Computed properties of Zn2Hg2STe3 (Pmm2)

This crystal was built from Hg4STe3 (Pmm2; itself made from Hg2SSe by substitution) by replacing 50% of the Hg by Zn in an ordered pattern.

How was it computed?
Structure relaxed by PBEsol in a DFT program. Relaxed separately: the machine-learned potential SevenNet-l3i5 and r2SCAN+D3(BJ)-ATM.

Computing times, on virtual CPUs of a shared Intel Xeon (Granite Rapids) server
Method | k-points | One run
PBEsol | 6×3×5 | 2.4 min on 1 CPU
r2SCAN+D3(BJ)-ATM | 6×3×5 | 85 s on 1 CPU
HSE03 | 4×2×3 | 2.9 min on 2 CPUs
SevenNet-l3i5 | n/a | under 1 s on 1 CPU
One run is the wall time to compute the 8-atom cell from scratch, at fixed geometry with those k-points, plus any analysis of its bands, orbitals and charges, which differs between methods.

Spin-orbit coupling is left out of the properties listed below, though the crystal holds Hg and Te. The formation energy's elemental references include the S8 molecule.

Where are the atoms?
data_Zn2Hg2STe3
_symmetry_space_group_name_H-M 'Pmm2'
_symmetry_Int_Tables_number 25
_cell_length_a 4.29
_cell_length_b 8.696
_cell_length_c 6.131
_cell_angle_alpha 90
_cell_angle_beta 90
_cell_angle_gamma 90
loop_
_atom_site_label
_atom_site_fract_x
_atom_site_fract_y
_atom_site_fract_z
S1 0.5 0.5 0.0247
Te1 0.5 0 0.0189
Te2 0 0.261 0.4752
Zn1 0 0 0.2643
Hg1 0.5 0.2684 0.7659
Zn2 0 0.5 0.2099

What is known of its stability?
At 0 K, PBEsol finds no imaginary vibration at the zone centre. Its PBEsol energy of mixing from Hg4STe3 and Zn4STe3 in the Pmm2 structure is +16 meV/atom.

What does the calculation predict?
Band gap (eV): PBEsol gives 0.00, r2SCAN+D3(BJ)-ATM gives 0.31
Formation energy (eV/atom): PBEsol gives −0.292, SevenNet-l3i5 gives −0.320, r2SCAN+D3(BJ)-ATM gives −0.389
Volume per atom (Å³): PBEsol gives 28.59, SevenNet-l3i5 gives 30.41, r2SCAN+D3(BJ)-ATM gives 28.91
Bulk modulus (GPa): PBEsol gives 50, SevenNet-l3i5 gives 41
Shear modulus (GPa): SevenNet-l3i5 gives 15
Debye temperature from elasticity (K): SevenNet-l3i5 gives 166

It has no band gap in PBEsol.